Relaxed structures: Co8Pt3

Films of Co8Pt3 with (100) faces were cut to different thicknesses. Each has the bulk's composition, and bare surfaces. Indices refer to the conventional cell of the ordered crystal (C2/m). On the cubic axes of the simpler crystal in which Co and Pt aren't told apart, (100) is of the type {510}. The in-plane lattice was held at the bulk's, and all atoms relaxed.

The (100) surface of Co8Pt3 (C2/m), 3.9 Å film, spin-polarized, relaxed in r2SCAN:
11
Lattice="9.3283 0 0 0 3.6647 0 0 0 16.5432" pbc="T T F"
Co 2.015 0 6.737
Pt 6.672 1.832 7.179
Co 3.44 1.832 7.328
Co 4.873 0 7.468
Co 8.565 0 7.574
Pt 1.092 1.832 8.272
Co 2.948 0 8.969
Co 6.64 0 9.075
Co 8.072 1.832 9.215
Pt 4.841 1.832 9.364
Co 0.17 0 9.806

The (100) surface of Co8Pt3 (C2/m), 3.9 Å film, spin-polarized, relaxed in PBEsol:
11
Lattice="9.2669 0 0 0 3.609 0 0 0 16.5432" pbc="T T F"
Co 2.047 0 6.785
Pt 6.612 1.804 7.222
Co 3.37 1.804 7.36
Co 4.818 0 7.491
Co 8.558 0 7.606
Pt 1.085 1.804 8.272
Co 2.879 0 8.937
Co 6.62 0 9.052
Co 8.067 1.804 9.183
Pt 4.825 1.804 9.321
Co 0.123 0 9.759

The (100) surface of Co8Pt3 (C2/m), 7.8 Å film, spin-polarized, relaxed in r2SCAN:
22
Lattice="9.3283 0 0 0 3.6647 0 0 0 20.4386" pbc="T T F"
Co 1.988 0 6.616
Co 3.411 1.832 7.067
Co 4.911 0 7.175
Pt 6.844 1.832 7.378
Co 8.628 0 7.819
Pt 1.07 1.832 8.12
Co 2.921 0 8.77
Pt 4.766 1.832 9.119
Co 6.564 0 9.154
Co 8.269 1.832 9.542
Co 0.735 0 9.998
Co 2.542 1.832 10.441
Co 4.337 0 10.897
Pt 7.839 0 11.32
Co 6.041 1.832 11.285
Co 0.356 1.832 11.668
Pt 2.207 0 12.318
Co 3.977 1.832 12.619
Pt 5.761 0 13.061
Co 7.694 1.832 13.263
Co 9.194 0 13.372
Co 1.289 1.832 13.822

The (100) surface of Co8Pt3 (C2/m), 7.8 Å film, spin-polarized, relaxed in PBEsol:
22
Lattice="9.2669 0 0 0 3.609 0 0 0 20.4386" pbc="T T F"
Co 1.96 0 6.6
Co 3.299 1.804 7.034
Co 4.865 0 7.258
Pt 6.774 1.804 7.477
Co 8.558 0 8.01
Pt 1.056 1.804 8.149
Co 2.861 0 8.756
Pt 4.661 1.804 9.089
Co 6.475 0 9.246
Co 8.215 1.804 9.559
Co 0.736 0 9.999
Co 2.519 1.804 10.439
Co 4.308 0 10.879
Co 6.048 1.804 11.193
Pt 7.861 0 11.35
Co 0.394 1.804 11.682
Pt 2.2 0 12.29
Co 3.965 1.804 12.428
Pt 5.748 0 12.961
Co 7.657 1.804 13.18
Co 9.224 0 13.404
Co 1.295 1.804 13.838

The (100) surface of Co8Pt3 (C2/m), 11.7 Å film, spin-polarized, relaxed in r2SCAN:
33
Lattice="9.3283 0 0 0 3.6647 0 0 0 24.3341" pbc="T T F"
Co 1.914 0 6.559
Co 3.354 1.832 6.965
Co 4.907 0 7.151
Pt 6.862 1.832 7.449
Co 8.594 0 7.886
Pt 1.035 1.832 8.086
Co 2.893 0 8.698
Pt 4.712 1.832 9.028
Co 6.528 0 9.264
Co 8.296 1.832 9.607
Co 0.756 0 9.986
Co 2.509 1.832 10.365
Co 4.375 0 10.801
Co 6.08 1.832 11.132
Pt 7.937 0 11.383
Co 0.386 1.832 11.789
Pt 2.185 0 12.167
Co 3.983 1.832 12.545
Pt 5.76 0 12.951
Co 7.617 1.832 13.202
Co 9.322 0 13.533
Co 1.861 1.832 13.969
Co 3.613 0 14.349
Co 5.401 1.832 14.727
Co 7.169 0 15.071
Pt 8.986 1.832 15.306
Co 1.476 0 15.636
Pt 3.335 1.832 16.248
Co 5.103 0 16.448
Pt 6.835 1.832 16.885
Co 8.79 0 17.183
Co 1.015 1.832 17.369
Co 2.455 0 17.775

The (100) surface of Co8Pt3 (C2/m), 11.7 Å film, spin-polarized, relaxed in PBEsol:
33
Lattice="9.2669 0 0 0 3.609 0 0 0 24.3341" pbc="T T F"
Co 1.932 0 6.578
Co 3.276 1.804 7.006
Co 4.867 0 7.228
Pt 6.802 1.804 7.51
Co 8.551 0 8.036
Pt 1.038 1.804 8.148
Co 2.859 0 8.716
Pt 4.653 1.804 9.053
Co 6.473 0 9.298
Co 8.225 1.804 9.621
Co 0.744 0 10.007
Co 2.502 1.804 10.39
Co 4.318 0 10.814
Co 6.061 1.804 11.117
Pt 7.901 0 11.409
Co 0.394 1.804 11.809
Pt 2.17 0 12.167
Co 3.946 1.804 12.525
Pt 5.706 0 12.925
Co 7.547 1.804 13.217
Co 0.023 0 13.52
Co 1.838 1.804 13.944
Co 3.597 0 14.327
Co 5.382 1.804 14.713
Co 7.134 0 15.036
Pt 8.955 1.804 15.281
Co 1.481 0 15.618
Pt 3.303 1.804 16.186
Co 5.056 0 16.299
Pt 6.805 1.804 16.824
Co 8.74 0 17.106
Co 1.064 1.804 17.328
Co 2.408 0 17.756
